Computed properties of Ag12In3Au (Fmm2)

This crystal was built from Ag3In (Pmmn) by replacing 25% of the In by Au in an ordered pattern.

r2SCAN: meta-GGA DFT (our DFT code), gave the structure
PBEsol: plane-wave DFT (our DFT code), relaxed for itself
MACE-MPA-0: machine-learned potential, relaxed for itself

Computing times, on virtual CPUs of a shared AMD EPYC server
Method | k-points | One run
r2SCAN (our DFT code) | 6×6×6 | 3.2 min on 2 CPUs
r2SCAN (VASP) | 6×6×6 | not given
PBEsol (our DFT code) | 6×6×6 | 3.5 min on 1 CPU
HSE06 (our DFT code) | 6×6×6 | 1.8 min on 16 CPUs
MACE-MPA-0 | n/a | under 1 s on 1 CPU
One run is the wall time to compute the 16-atom cell from scratch, at fixed geometry with those k-points, plus any analysis of its bands, orbitals and charges, which differs between methods.

The density of states is a broadened average over interpolated bands, and can be 20% or more from the value at the Fermi level itself.

data_Ag12In3Au
_symmetry_space_group_name_H-M 'Fmm2'
_symmetry_Int_Tables_number 42
_cell_length_a 9.607
_cell_length_b 11.884
_cell_length_c 10.124
_cell_angle_alpha 90
_cell_angle_beta 90
_cell_angle_gamma 90
loop_
_atom_site_label
_atom_site_fract_x
_atom_site_fract_y
_atom_site_fract_z
Ag1 0 0.2483 0.1638
Ag2 0.2475 0 0.3351
Ag3 0 0.3776 0.4172
Ag4 0 0.1262 0.4143
Ag5 0.2487 0.1239 0.0845
Au1 0 0 0.1659
In1 0 0 0.6623
In2 0.25 0.25 0.3364

At 0 K, MACE-MPA-0 finds no imaginary vibration at the zone centre.

Formation energy (eV/atom): r2SCAN gives −0.055, PBEsol gives −0.067, MACE-MPA-0 gives −0.055
Volume per atom (Å³): r2SCAN gives 18.06, PBEsol gives 17.44, MACE-MPA-0 gives 18.73
Bulk modulus (GPa): MACE-MPA-0 gives 73
Density of states within 0.4 eV of E_F (states/eV per atom): r2SCAN gives 0.28, PBEsol gives 0.28

It has no band gap in r2SCAN. It has none in HSE06 either.